Relaxed structures from a DFT study of interstitial N in HfO2 (Pca21)

They can include metastable forms and reference structures, such as a clean host or a free molecule. Learned potentials proposed many of the starting structures, and made any amorphous part.

A periodic cell (Hf64NO128, charge +2, atomic moments summing to 0.8 μB), relaxed in r2SCAN:
193
Lattice="0 10.0601 10.1175 0 10.0601 -10.1175 -10.4923 10.0601 0" pbc="T T T"
O -1.251 10.181 -8.93
O -3.808 14.855 -8.859
O -6.437 15.282 -8.844
O -1.548 12.714 -8.29
O -7.183 17.974 -8.287
Hf -0.172 8.888 -7.596
Hf -2.878 11.072 -7.554
Hf -5.404 13.913 -7.579
Hf -8.033 16.264 -7.576
O -1.387 10.272 -6.344
O -4.027 14.906 -6.32
O -6.652 15.269 -6.326
O -9.25 19.907 -6.335
O -0.696 7.897 -5.791
O -3.301 12.227 -5.809
O -5.935 12.918 -5.775
O -8.569 17.248 -5.766
O -3.349 17.282 -5.802
O -5.958 17.934 -5.774
O -8.502 22.259 -5.669
O -0.689 13.072 -5.599
Hf -7.696 13.919 -5.059
Hf -10.319 16.267 -5.058
Hf -10.301 21.336 -5.059
Hf -2.425 8.877 -5.041
Hf -5.07 11.243 -5.041
Hf -2.476 13.903 -4.986
Hf -5.077 16.262 -5.045
Hf -7.703 18.924 -5.032
O -1.212 5.229 -3.806
O -3.826 9.876 -3.803
O -6.447 10.256 -3.784
O -1.198 10.265 -3.809
O -9.08 14.895 -3.789
O -3.85 14.912 -3.775
O -6.462 15.277 -3.788
O -1.214 15.294 -3.767
O -9.087 19.939 -3.801
O -3.829 19.936 -3.797
O -6.452 20.302 -3.79
O -9.056 24.974 -3.748
O -1.905 7.901 -3.255
O -4.543 12.242 -3.257
O -1.919 17.925 -3.276
O -7.172 12.911 -3.249
O -1.951 12.936 -3.19
O -9.787 17.265 -3.244
O -4.54 17.268 -3.249
O -7.173 17.943 -3.227
O -9.789 22.29 -3.222
O -7.144 22.984 -3.212
Hf -0.175 3.854 -2.562
Hf -2.792 6.225 -2.553
Hf -5.419 8.884 -2.518
Hf -0.159 8.903 -2.533
Hf -8.027 11.223 -2.546
Hf -2.798 11.226 -2.514
Hf -5.437 13.915 -2.514
Hf -0.17 13.919 -2.511
Hf -8.054 16.258 -2.514
Hf -2.803 16.251 -2.515
Hf -5.418 18.941 -2.52
Hf -8.041 21.292 -2.527
O -1.41 5.231 -1.283
O -4.041 9.867 -1.266
O -1.412 10.239 -1.275
O -4.056 14.886 -1.259
O -6.683 15.263 -1.258
O -1.42 15.272 -1.253
O -9.273 19.928 -1.269
O -4.036 19.935 -1.266
O -6.652 20.312 -1.265
O -6.672 10.248 -1.249
O -9.307 14.887 -1.238
O -9.279 24.958 -1.243
O -0.801 2.806 -0.853
O -3.328 7.195 -0.719
O -5.963 7.887 -0.707
O -0.702 7.881 -0.716
O -8.658 12.213 -0.709
O -3.346 12.223 -0.705
O -5.999 12.899 -0.709
O -0.704 12.912 -0.706
O -8.586 17.247 -0.688
O -3.351 17.231 -0.714
O -5.959 17.938 -0.712
O -0.717 17.935 -0.744
O -8.559 22.286 -0.708
O -3.324 22.292 -0.724
O -5.931 22.98 -0.705
O -8.555 27.308 -0.686
Hf -10.403 11.105 -0.272
Hf -2.478 3.912 -0.112
Hf -5.079 6.204 -0.007
Hf -7.705 8.89 0.022
Hf -2.445 8.886 0.001
Hf -5.078 11.228 0.008
Hf -7.728 13.894 0.002
Hf -2.452 13.908 0.008
Hf -5.096 16.238 0.011
Hf -10.325 16.272 0.011
Hf -2.471 18.894 -0.013
Hf -7.697 18.954 -0.012
Hf -10.313 21.295 0.006
Hf -5.072 21.288 -0.005
Hf -7.689 23.966 0.021
Hf -10.317 26.32 0.005
O -9.117 10.059 1.221
O -1.262 5.173 1.268
O -3.832 9.861 1.264
O -6.447 10.235 1.29
O -1.205 10.242 1.253
O -9.114 14.855 1.335
O -3.843 14.888 1.264
O -6.487 15.249 1.27
O -1.203 15.277 1.267
O -9.08 19.91 1.262
O -3.88 19.867 1.259
O -6.457 20.313 1.264
O -9.064 24.969 1.279
N -0.259 2.232 1.476
O -4.556 7.184 1.796
O -1.915 7.881 1.814
O -4.574 12.225 1.818
O -7.265 12.887 1.825
O -1.919 12.916 1.815
O -4.564 17.23 1.823
O -7.178 17.949 1.807
O -1.93 17.937 1.814
O -9.769 22.294 1.807
O -4.407 22.315 1.797
O -7.117 22.961 1.813
O -9.77 27.364 1.791
O -9.816 17.205 1.859
Hf -2.842 6.231 2.521
Hf -5.403 8.87 2.544
Hf -0.168 8.892 2.532
Hf -2.799 11.237 2.526
O -9.97 12.208 2.54
Hf -5.432 13.909 2.542
Hf -0.167 13.915 2.532
Hf -2.8 16.25 2.533
Hf -5.445 18.915 2.524
Hf -8.039 21.287 2.532
Hf -7.946 11.165 2.604
Hf -8.012 16.284 2.556
Hf -0.155 4.191 2.752
O -1.426 5.317 3.832
O -4.035 9.872 3.792
O -6.627 10.223 3.815
O -1.415 10.247 3.767
O -4.047 14.896 3.785
O -6.656 15.274 3.807
O -1.413 15.281 3.787
O -9.28 19.945 3.776
O -4.025 19.91 3.788
O -6.644 20.311 3.796
O -9.283 24.967 3.796
O -9.232 14.987 3.899
O -3.327 12.227 4.335
O -5.947 12.909 4.338
O -0.699 12.923 4.336
O -5.948 17.942 4.334
O -8.566 22.296 4.339
O -0.688 7.925 4.377
O -8.567 17.3 4.352
O -3.318 17.258 4.355
Hf -2.462 8.899 5.044
Hf -2.454 13.919 5.043
Hf -10.32 21.295 5.044
Hf -5.063 11.229 5.067
Hf -7.665 13.916 5.12
Hf -5.065 16.263 5.061
Hf -7.682 18.962 5.064
Hf -10.304 16.347 5.167
O -1.218 10.252 6.288
O -3.825 14.909 6.317
O -6.433 15.275 6.339
O -9.077 19.936 6.292
O -1.927 12.925 6.827
O -4.538 12.232 6.865
O -9.758 17.261 6.911
O -4.535 17.267 6.876
O -7.157 17.948 6.874
O -9.797 22.264 6.885
Hf -0.202 8.861 7.527
Hf -2.807 11.254 7.559
Hf -5.408 13.908 7.596
Hf -8.007 16.262 7.632
O -1.437 10.188 8.771
O -4.008 14.894 8.842
O -9.256 19.834 8.778
O -6.636 15.269 8.866

A periodic cell (Hf32NO64, charge -1), relaxed in r2SCAN:
97
Lattice="10.4923 0 0 5.2462 -10.0601 0 5.2462 0 -10.1175" pbc="T T T"
Hf 18.544 -6.209 -10.112
Hf 15.871 -3.889 -10.109
Hf 10.667 -3.839 -10.094
Hf 13.106 -6.373 -9.942
O 14.538 -9.87 -8.861
O 19.801 -9.825 -8.902
N 11.301 -7.503 -8.933
O 9.266 -4.802 -8.869
O 11.921 -0.17 -8.868
O 6.652 -0.122 -8.878
O 17.157 -5.213 -8.845
O 11.957 -5.032 -8.818
O 14.544 -4.86 -8.815
O 16.442 -7.885 -8.304
O 8.579 -7.171 -8.275
O 5.952 -2.835 -8.315
O 11.21 -2.8 -8.296
O 8.561 -2.143 -8.291
O 13.837 -2.133 -8.319
O 13.816 -7.204 -8.16
Hf 18.205 -8.871 -7.606
Hf 15.59 -6.19 -7.566
Hf 7.689 -3.839 -7.593
Hf 12.998 -3.808 -7.554
Hf 10.34 -1.166 -7.584
Hf 5.098 -1.125 -7.617
Hf 13.017 -8.951 -7.518
O 11.223 -7.961 -7.54
Hf 10.317 -6.145 -7.543
O 9.111 -9.854 -6.354
O 11.736 -0.19 -6.352
O 14.365 -9.896 -6.312
O 6.47 -5.213 -6.312
O 11.736 -5.23 -6.297
O 9.083 -4.806 -6.321
O 14.35 -4.828 -6.301
O 6.504 -0.249 -6.31
O 7.193 -7.895 -5.787
O 15.075 -7.187 -5.754
O 7.175 -2.876 -5.764
O 12.414 -2.857 -5.753
O 4.55 -2.176 -5.812
O 9.808 -2.175 -5.761
O 9.806 -7.132 -5.659
O 12.544 -8.01 -5.52
Hf 10.699 -8.861 -5.063
Hf 15.927 -8.892 -5.074
Hf 13.318 -1.174 -5.082
Hf 8.049 -6.201 -5.043
Hf 13.308 -6.21 -5.031
Hf 10.674 -3.877 -5.036
Hf 5.424 -3.85 -5.045
Hf 8.046 -1.197 -5.038
O 9.307 -9.892 -3.831
O 14.535 -9.891 -3.811
O 6.668 -5.226 -3.77
O 11.91 -5.231 -3.772
O 9.282 -4.847 -3.772
O 14.541 -4.849 -3.786
O 6.659 -0.209 -3.781
O 11.905 -0.22 -3.846
O 5.933 -7.914 -3.307
O 8.56 -7.214 -3.261
O 3.322 -2.183 -3.262
O 11.142 -7.916 -3.176
O 13.806 -7.182 -3.235
O 5.939 -2.866 -3.242
O 11.191 -2.885 -3.239
O 8.561 -2.211 -3.249
Hf 7.708 -8.92 -2.607
Hf 12.921 -8.865 -2.554
Hf 10.299 -1.214 -2.56
Hf 5.073 -6.226 -2.53
Hf 10.256 -6.217 -2.466
Hf 7.695 -3.895 -2.481
Hf 12.941 -3.869 -2.512
Hf 5.078 -1.178 -2.53
O 9.06 -9.878 -1.287
O 14.277 -9.923 -1.326
O 3.813 -4.854 -1.262
O 1.231 -0.267 -1.33
O 6.435 -0.186 -1.267
O 6.394 -5.227 -1.218
O 11.676 -5.236 -1.246
O 9.035 -4.862 -1.23
O 7.122 -7.891 -0.954
O 4.446 -7.273 -0.851
O 12.385 -7.886 -0.712
O 1.915 -2.879 -0.706
O 7.146 -2.832 -0.734
O 4.526 -2.166 -0.717
O 9.782 -2.183 -0.725
O 9.708 -7.215 -0.642
Hf 5.401 -8.94 -0.174
Hf 10.66 -8.88 -0.008
Hf 2.785 -1.182 -0.01
Hf 8.028 -1.168 -0.013

A periodic cell (Hf32NO64, charge +3), relaxed in r2SCAN:
97
Lattice="10.4923 0 0 5.2462 -10.0601 0 5.2462 0 -10.1175" pbc="T T T"
Hf 10.667 -8.872 -10.076
Hf 15.875 -8.862 -10.114
Hf 18.533 -6.256 -10.073
Hf 10.659 -3.86 -10.111
Hf 15.894 -3.873 -10.088
Hf 13.219 -1.179 -10.05
O 14.512 -9.884 -8.883
O 19.778 -9.891 -8.918
O 11.885 -5.23 -8.872
O 17.123 -5.242 -8.864
O 9.272 -4.851 -8.858
O 14.493 -4.819 -8.858
O 6.686 -0.196 -8.85
O 11.874 -0.163 -8.85
O 11.209 -7.899 -8.308
O 16.43 -7.866 -8.309
O 8.598 -7.209 -8.321
O 13.83 -7.197 -8.332
O 5.927 -2.884 -8.294
O 11.206 -2.85 -8.348
O 8.571 -2.179 -8.334
O 13.776 -2.083 -8.165
Hf 5.17 -1.136 -7.664
Hf 12.963 -8.88 -7.593
Hf 18.166 -8.842 -7.635
Hf 10.333 -6.212 -7.604
Hf 15.555 -6.175 -7.605
Hf 7.691 -3.857 -7.615
Hf 12.939 -3.876 -7.616
Hf 10.288 -1.183 -7.619
O 9.178 -9.759 -6.467
O 11.71 -5.24 -6.353
O 9.096 -4.833 -6.354
O 14.345 -9.866 -6.338
O 6.474 -5.236 -6.34
O 14.329 -4.837 -6.319
O 6.487 -0.203 -6.322
O 11.717 -0.178 -6.334
O 12.381 -2.896 -5.859
O 7.151 -7.899 -5.791
O 12.416 -7.881 -5.775
O 9.791 -7.174 -5.768
O 15.014 -7.18 -5.782
O 7.177 -2.876 -5.768
O 4.57 -2.177 -5.812
O 9.79 -2.172 -5.801
Hf 13.378 -1.174 -5.508
Hf 10.622 -3.906 -5.18
Hf 10.666 -8.888 -5.087
Hf 15.854 -8.827 -5.126
Hf 8.041 -6.204 -5.094
Hf 13.258 -6.172 -5.063
Hf 5.441 -3.88 -5.079
Hf 8.048 -1.175 -5.069
O 9.234 -10.048 -3.927
O 14.524 -9.839 -3.802
O 6.636 -5.24 -3.807
O 11.857 -5.134 -3.797
O 9.282 -4.797 -3.816
O 14.498 -4.776 -3.762
O 6.672 -0.176 -3.789
N 12.504 -1.713 -3.636
O 11.921 -0.392 -3.59
O 5.951 -8.003 -3.278
O 11.157 -7.893 -3.259
O 8.558 -7.203 -3.278
O 13.801 -7.15 -3.253
O 5.88 -2.83 -3.264
O 11.447 -2.59 -3.347
O 8.623 -2.198 -3.24
O 2.971 -1.97 -2.671
Hf 10.278 -6.201 -2.555
Hf 7.726 -8.823 -2.454
Hf 12.902 -8.832 -2.54
Hf 5.093 -6.251 -2.538
Hf 7.659 -3.864 -2.53
Hf 5.128 -1.104 -2.518
Hf 12.973 -4.073 -2.367
Hf 10.114 -1.056 -2.377
O 14.229 -9.873 -1.26
O 9.094 -9.841 -1.293
O 11.699 -5.263 -1.283
O 6.447 -5.218 -1.287
O 9.074 -4.826 -1.291
O 6.424 -0.174 -1.261
O 3.859 -4.929 -1.236
O 1.166 -0.185 -1.207
O 4.536 -7.248 -0.757
O 9.761 -7.187 -0.755
O 4.528 -2.197 -0.762
O 7.161 -7.863 -0.746
O 12.389 -7.893 -0.712
O 7.154 -2.86 -0.726
O 9.748 -2.173 -0.664
O 1.898 -2.971 -0.617
Hf 8.035 -6.18 -0.005
Hf 2.792 -1.207 -0.038

A periodic cell (Hf32NO64, charge +3), relaxed in r2SCAN:
97
Lattice="10.4923 0 0 5.2462 -10.0601 0 5.2462 0 -10.1175" pbc="T T T"
Hf 13.273 -6.206 -10.096
Hf 10.756 -3.796 -10.101
Hf 15.848 -3.822 -10.096
O 9.184 -5.19 -8.99
O 17.171 -5.192 -8.887
O 6.623 -0.274 -8.873
O 11.828 -0.249 -8.853
O 14.49 -9.927 -8.849
O 19.689 -9.775 -8.845
O 14.532 -4.854 -8.83
O 11.936 -5.239 -8.734
O 8.387 -7.083 -8.459
O 11.217 -7.999 -8.379
O 8.606 -2.295 -8.375
O 16.467 -7.89 -8.336
O 13.81 -7.238 -8.295
O 5.894 -2.851 -8.263
O 11.196 -2.903 -8.296
O 13.819 -2.117 -8.324
N 9.27 -6.215 -8.213
Hf 12.975 -8.997 -7.648
Hf 15.554 -6.219 -7.569
Hf 13.01 -3.798 -7.558
Hf 10.292 -1.226 -7.588
Hf 5.044 -1.127 -7.577
Hf 18.068 -9.033 -7.534
Hf 7.578 -3.785 -7.498
Hf 11.051 -6.517 -7.084
O 9.127 -4.849 -6.383
O 9.053 -9.867 -6.303
O 14.308 -9.867 -6.32
O 6.457 -5.22 -6.312
O 14.398 -4.801 -6.297
O 11.667 -0.179 -6.334
O 6.463 -0.14 -6.32
O 11.932 -5.054 -6.139
O 12.31 -7.708 -5.946
O 7.143 -7.856 -5.839
O 15.005 -7.2 -5.763
O 7.14 -2.836 -5.759
O 12.386 -2.751 -5.81
O 9.749 -2.167 -5.791
O 4.552 -2.141 -5.766
O 9.761 -7.251 -5.716
Hf 8.021 -6.174 -5.068
Hf 10.623 -8.959 -4.988
Hf 15.904 -8.863 -5.035
Hf 5.408 -3.836 -5.025
Hf 10.669 -3.785 -5.016
Hf 8.043 -1.15 -5.033
Hf 13.287 -1.167 -5.019
Hf 13.395 -6.129 -4.945
O 9.278 -9.87 -3.759
O 14.507 -9.851 -3.802
O 6.667 -5.21 -3.778
O 9.267 -4.819 -3.821
O 14.552 -4.831 -3.753
O 6.646 -0.189 -3.794
O 11.898 -0.153 -3.806
O 11.899 -5.201 -3.74
O 5.931 -7.872 -3.252
O 11.204 -7.876 -3.296
O 8.546 -7.197 -3.274
O 11.19 -2.806 -3.27
O 8.568 -2.164 -3.254
O 13.807 -7.184 -3.193
O 5.95 -2.855 -3.222
O 3.325 -2.161 -3.247
Hf 10.258 -6.216 -2.568
Hf 7.68 -8.87 -2.517
Hf 12.92 -8.899 -2.535
Hf 5.09 -6.209 -2.463
Hf 7.701 -3.853 -2.534
Hf 12.914 -3.801 -2.526
Hf 5.069 -1.192 -2.503
Hf 10.3 -1.144 -2.528
O 9.053 -9.88 -1.252
O 14.306 -9.863 -1.277
O 11.593 -5.168 -1.308
O 3.786 -4.804 -1.265
O 9.04 -4.838 -1.256
O 1.197 -0.185 -1.283
O 6.441 -0.199 -1.262
O 6.441 -5.212 -1.208
O 12.319 -7.92 -0.779
O 7.108 -7.86 -0.745
O 4.434 -7.211 -0.715
O 9.748 -7.215 -0.74
O 7.151 -2.852 -0.701
O 12.359 -2.862 -0.728
O 4.532 -2.191 -0.72
O 9.756 -2.148 -0.722
Hf 13.052 -6.162 -0.293
Hf 5.39 -8.885 -0.053
Hf 10.604 -8.909 -0.011
Hf 2.768 -1.205 -0.029
Hf 8.033 -1.137 -0.009

A periodic cell (Hf32NO64, charge +3), relaxed in r2SCAN:
97
Lattice="10.4923 0 0 5.2462 -10.0601 0 5.2462 0 -10.1175" pbc="T T T"
Hf 10.583 -8.951 -10.082
Hf 18.555 -6.207 -10.106
Hf 10.608 -3.798 -10.109
Hf 13.319 -1.253 -10.092
Hf 13.204 -5.934 -9.983
Hf 8.008 -1.275 -9.998
Hf 16.138 -9.008 -9.932
O 17.138 -5.248 -8.856
O 9.28 -4.862 -8.854
O 14.513 -4.785 -8.859
O 6.699 -0.153 -8.863
O 14.639 -9.995 -8.806
O 19.842 -9.911 -8.808
O 11.85 -5.105 -8.801
O 12.051 -0.175 -8.809
O 11.253 -7.831 -8.417
O 5.987 -2.85 -8.355
O 8.596 -7.234 -8.331
O 11.209 -2.801 -8.35
O 8.579 -2.245 -8.308
O 13.843 -2.182 -8.283
O 16.476 -7.902 -8.222
O 13.771 -7.091 -8.234
Hf 12.964 -8.852 -7.593
Hf 10.317 -6.22 -7.575
Hf 15.546 -6.206 -7.567
Hf 7.684 -3.912 -7.568
Hf 18.256 -8.873 -7.481
Hf 12.932 -3.806 -7.519
Hf 5.111 -1.214 -7.546
Hf 10.334 -1.218 -7.502
O 9.095 -9.904 -6.268
O 14.296 -9.878 -6.308
O 6.453 -5.259 -6.313
O 11.689 -5.221 -6.309
O 9.07 -4.862 -6.316
O 14.326 -4.842 -6.323
O 6.457 -0.179 -6.329
O 11.696 -0.187 -6.331
O 12.373 -7.892 -5.798
O 9.758 -7.243 -5.819
O 15.012 -7.211 -5.784
O 7.129 -2.869 -5.802
O 12.362 -2.851 -5.773
O 4.529 -2.211 -5.77
O 9.75 -2.189 -5.754
O 7.167 -7.943 -5.682
Hf 15.835 -8.918 -5.09
Hf 13.271 -6.223 -5.07
Hf 5.408 -3.906 -5.071
Hf 10.634 -3.872 -5.051
Hf 8.012 -1.193 -5.054
Hf 13.292 -1.216 -5.055
Hf 10.663 -8.894 -5.045
Hf 8.029 -6.222 -5.05
O 11.83 -0.262 -3.864
O 14.494 -9.879 -3.772
O 6.646 -5.242 -3.775
O 11.864 -5.249 -3.8
O 9.263 -4.855 -3.8
O 14.495 -4.847 -3.8
O 6.638 -0.208 -3.79
O 9.256 -9.909 -3.725
O 5.917 -7.892 -3.268
O 8.6 -7.228 -3.278
O 5.96 -2.902 -3.268
O 11.185 -7.903 -3.241
O 13.794 -7.209 -3.244
O 11.177 -2.888 -3.233
O 3.329 -2.196 -3.246
O 8.546 -2.197 -3.243
Hf 7.592 -8.92 -2.779
Hf 10.336 -6.186 -2.616
Hf 5.135 -1.272 -2.591
Hf 12.927 -8.902 -2.519
Hf 5.03 -6.199 -2.534
Hf 7.704 -3.889 -2.529
Hf 12.922 -3.873 -2.547
Hf 10.291 -1.194 -2.527
O 11.667 -5.285 -1.262
O 9.095 -4.923 -1.266
O 3.819 -4.831 -1.262
O 6.419 -0.231 -1.254
O 1.187 -0.104 -1.318
O 14.274 -9.902 -1.227
O 6.423 -5.229 -1.22
O 8.904 -9.518 -1.113
O 7.346 -7.82 -0.842
O 4.514 -2.053 -0.757
O 12.362 -7.874 -0.706
O 4.575 -7.238 -0.742
O 1.927 -2.888 -0.73
O 7.155 -2.9 -0.724
O 9.794 -2.203 -0.726
O 9.541 -7.417 -0.556
N 8.515 -8.396 -0.299
Hf 10.697 -3.87 -0.007

A periodic cell (Hf64NO128, atomic moments summing to 0.7 μB), relaxed in r2SCAN:
193
Lattice="0 10.0601 10.1175 0 10.0601 -10.1175 -10.4923 10.0601 0" pbc="T T T"
O -1.202 10.242 -8.856
O -9.054 19.898 -8.906
O -3.816 14.925 -8.846
O -6.413 15.186 -8.832
N -7.428 17.591 -8.844
O -1.912 12.906 -8.311
Hf -0.177 8.87 -7.586
Hf -2.786 11.22 -7.586
Hf -5.396 13.892 -7.565
O -7.173 18.009 -7.572
Hf -8.095 16.137 -7.464
O -1.401 10.239 -6.326
O -4.03 14.903 -6.314
O -6.644 15.261 -6.279
O -9.255 19.9 -6.345
O -0.697 7.889 -5.755
O -3.323 12.235 -5.79
O -5.951 12.904 -5.761
O -0.7 12.905 -5.776
O -3.318 17.269 -5.784
O -8.565 22.272 -5.794
O -8.575 17.18 -5.615
O -5.835 18.035 -5.578
Hf -2.443 8.877 -5.054
Hf -5.063 11.228 -5.063
Hf -2.442 13.91 -5.052
Hf -7.665 18.923 -5.051
Hf -10.304 21.278 -5.063
Hf -7.692 13.894 -5.021
Hf -10.34 16.262 -5.013
Hf -5.056 16.265 -5.015
O -1.221 5.208 -3.776
O -3.82 9.88 -3.798
O -1.201 10.245 -3.796
O -6.455 10.253 -3.835
O -9.083 14.886 -3.776
O -3.818 14.902 -3.786
O -6.446 15.279 -3.77
O -1.198 15.27 -3.799
O -9.071 19.917 -3.809
O -3.825 19.935 -3.784
O -6.463 20.317 -3.785
O -9.079 24.955 -3.8
O -9.782 22.285 -3.258
O -1.927 7.885 -3.238
O -4.536 12.234 -3.249
O -7.152 12.932 -3.236
O -1.913 12.918 -3.239
O -9.822 17.233 -3.185
O -4.528 17.24 -3.197
O -1.916 17.942 -3.242
O -7.185 17.961 -3.199
O -7.168 22.975 -3.246
Hf -5.397 8.896 -2.572
Hf -8.058 11.264 -2.581
Hf -0.179 3.857 -2.516
Hf -2.814 6.205 -2.51
Hf -0.174 8.884 -2.521
Hf -2.788 11.237 -2.521
Hf -5.402 13.916 -2.51
Hf -0.159 13.911 -2.525
Hf -8.05 16.26 -2.516
Hf -2.783 16.257 -2.51
Hf -5.421 18.939 -2.532
Hf -8.041 21.284 -2.528
O -1.431 5.214 -1.258
O -4.033 9.868 -1.259
O -1.412 10.245 -1.265
O -6.621 10.333 -1.339
O -9.29 14.896 -1.255
O -4.026 14.898 -1.26
O -6.662 15.272 -1.256
O -1.397 15.278 -1.264
O -9.284 19.927 -1.273
O -4.045 19.927 -1.262
O -6.66 20.302 -1.266
O -9.28 24.974 -1.262
O -8.669 27.408 -0.874
O -5.963 7.896 -0.824
O -0.71 2.856 -0.714
O -3.351 7.204 -0.702
O -0.713 7.885 -0.705
O -8.572 12.233 -0.734
O -3.328 12.228 -0.71
O -5.931 12.926 -0.7
O -0.704 12.912 -0.718
O -8.572 17.25 -0.698
O -3.321 17.248 -0.698
O -5.942 17.943 -0.71
O -0.717 17.947 -0.707
O -8.575 22.288 -0.715
O -3.331 22.296 -0.715
O -5.959 22.969 -0.725
Hf -7.729 8.987 -0.223
Hf -2.463 3.865 0.014
Hf -5.124 6.225 0.01
Hf -2.448 8.881 0.001
Hf -10.331 11.243 0.002
Hf -5.067 11.23 0.009
Hf -7.69 13.903 0.006
Hf -2.446 13.925 -0.006
Hf -10.321 16.257 0.007
Hf -5.075 16.258 0.012
Hf -7.689 18.937 0
Hf -2.456 18.941 0.008
Hf -10.313 21.289 0.002
Hf -5.078 21.287 -0.001
Hf -7.69 23.967 0.02
Hf -10.303 26.33 0.016
O -6.441 10.11 1.232
O -1.197 5.205 1.268
O -3.801 9.884 1.286
O -1.198 10.243 1.264
O -9.071 14.883 1.267
O -3.834 14.883 1.268
O -6.452 15.257 1.271
O -1.222 15.28 1.257
O -9.073 19.92 1.254
O -3.831 19.93 1.264
O -6.449 20.295 1.256
O -9.104 24.919 1.265
O -4.613 7.225 1.826
O -1.937 7.881 1.811
O -9.778 12.204 1.811
O -4.545 12.203 1.832
O -7.143 12.864 1.795
O -1.921 12.919 1.797
O -9.793 17.249 1.814
O -4.543 17.249 1.814
O -7.161 17.936 1.808
O -1.93 17.952 1.825
O -9.797 22.272 1.825
O -4.529 22.288 1.804
O -7.165 22.951 1.829
O -9.834 27.274 1.89
Hf -0.164 3.836 2.53
Hf -2.797 6.197 2.541
Hf -0.174 8.874 2.527
Hf -8.027 11.187 2.516
Hf -2.763 11.25 2.545
Hf -5.416 13.904 2.539
Hf -0.192 13.902 2.522
Hf -8.039 16.252 2.529
Hf -2.796 16.256 2.533
Hf -5.415 18.939 2.528
Hf -8.041 21.277 2.531
Hf -5.297 8.956 2.615
O -1.416 5.204 3.784
O -3.982 9.903 3.828
O -1.401 10.242 3.796
O -6.604 10.297 3.8
O -9.283 14.884 3.788
O -4.04 14.9 3.793
O -6.667 15.266 3.791
O -1.418 15.27 3.797
O -9.286 19.919 3.778
O -4.03 19.925 3.791
O -6.656 20.295 3.772
O -9.309 24.909 3.821
O -0.708 7.878 4.33
O -3.329 12.247 4.344
O -0.721 12.899 4.325
O -8.572 17.252 4.322
O -3.322 17.258 4.338
O -5.948 17.939 4.332
O -5.941 12.936 4.362
O -8.564 22.271 4.36
Hf -10.319 16.251 5.04
Hf -7.699 18.94 5.043
Hf -10.323 21.283 5.049
Hf -2.431 8.884 5.075
Hf -5.073 11.258 5.092
Hf -7.7 13.901 5.061
Hf -2.451 13.918 5.073
Hf -5.073 16.257 5.057
O -1.193 10.232 6.327
O -3.834 14.9 6.331
O -6.454 15.28 6.324
O -9.075 19.934 6.297
O -9.796 17.266 6.803
O -4.532 17.271 6.843
O -7.166 17.964 6.846
O -9.789 22.308 6.847
O -4.543 12.239 6.887
O -1.916 12.905 6.872
Hf -0.171 8.858 7.587
Hf -2.793 11.231 7.604
Hf -5.429 13.923 7.599
Hf -8.055 16.274 7.568
O -9.309 19.991 8.79
O -1.424 10.241 8.855
O -4.07 14.917 8.864
O -6.687 15.293 8.869

A periodic cell (Hf32NO64, charge +2, atomic moments summing to 0.8 μB), relaxed in r2SCAN:
97
Lattice="10.4923 0 0 5.2462 -10.0601 0 5.2462 0 -10.1175" pbc="T T T"
Hf 10.698 -8.87 -10.111
Hf 10.633 -3.857 -10.107
Hf 8.073 -1.18 -10.105
O 14.713 -9.976 -8.868
O 19.849 -9.983 -8.917
O 11.859 -5.307 -8.857
O 17.106 -5.248 -8.859
O 9.236 -4.856 -8.869
O 14.478 -4.824 -8.848
O 6.768 -0.151 -8.817
O 12.212 -0.619 -8.578
O 13.864 -7.248 -8.385
O 13.748 -2.233 -8.399
O 16.477 -7.992 -8.341
O 11.181 -7.915 -8.268
O 8.566 -7.208 -8.317
O 5.908 -2.833 -8.339
O 8.549 -2.204 -8.286
O 11.137 -2.977 -8.231
N 12.974 -1.378 -7.68
Hf 10.278 -6.223 -7.594
Hf 15.56 -6.228 -7.605
Hf 7.657 -3.881 -7.582
Hf 5.215 -1.105 -7.56
Hf 12.969 -8.847 -7.535
Hf 12.853 -4.062 -7.54
Hf 10.231 -1.271 -7.475
Hf 18.214 -8.773 -7.449
O 14.253 -9.931 -6.323
O 9.131 -9.79 -6.304
O 11.692 -5.279 -6.323
O 6.419 -5.21 -6.33
O 14.308 -4.898 -6.331
O 9.063 -4.827 -6.334
O 6.447 -0.173 -6.268
O 11.606 -0.099 -6.283
O 4.494 -2.176 -5.875
O 12.401 -7.888 -5.753
O 7.146 -7.83 -5.765
O 9.76 -7.178 -5.772
O 14.997 -7.247 -5.849
O 7.127 -2.843 -5.795
O 12.392 -2.931 -5.736
O 9.747 -2.183 -5.684
Hf 5.389 -3.837 -5.064
Hf 13.274 -1.177 -5.111
Hf 15.857 -8.873 -5.023
Hf 10.64 -8.849 -5.02
Hf 13.29 -6.217 -5.024
Hf 8.028 -6.149 -5.031
Hf 10.656 -3.875 -5.037
Hf 7.99 -1.178 -4.995
O 9.262 -9.875 -3.797
O 14.513 -9.874 -3.815
O 6.636 -5.196 -3.792
O 11.892 -5.221 -3.799
O 9.252 -4.806 -3.794
O 14.525 -4.847 -3.803
O 11.906 -0.195 -3.799
O 6.635 -0.164 -3.731
O 8.574 -7.186 -3.257
O 13.84 -7.207 -3.257
O 5.951 -2.821 -3.287
O 3.34 -2.173 -3.296
O 5.95 -7.882 -3.247
O 11.187 -7.862 -3.222
O 11.192 -2.873 -3.24
O 8.549 -2.12 -3.156
Hf 10.311 -6.157 -2.552
Hf 10.378 -1.153 -2.574
Hf 7.694 -8.882 -2.543
Hf 12.932 -8.843 -2.524
Hf 5.086 -6.19 -2.518
Hf 7.675 -3.837 -2.522
Hf 12.951 -3.838 -2.537
Hf 5.052 -1.164 -2.521
O 9.079 -9.847 -1.264
O 14.377 -9.817 -1.338
O 6.453 -5.201 -1.262
O 11.712 -5.223 -1.275
O 3.836 -4.841 -1.28
O 9.082 -4.818 -1.274
O 1.227 -0.198 -1.25
O 6.467 -0.187 -1.146
O 9.771 -7.158 -0.755
O 9.807 -2.178 -0.75
O 7.168 -7.873 -0.735
O 12.399 -7.888 -0.715
O 4.54 -7.195 -0.704
O 1.927 -2.864 -0.714
O 7.147 -2.859 -0.711
O 4.53 -2.191 -0.744
Hf 8.139 -1.165 -0.243
Hf 10.592 -8.788 -0.05
Hf 8.02 -6.179 -0.038
Hf 13.287 -6.188 -0.023
Hf 10.677 -3.873 -0.018
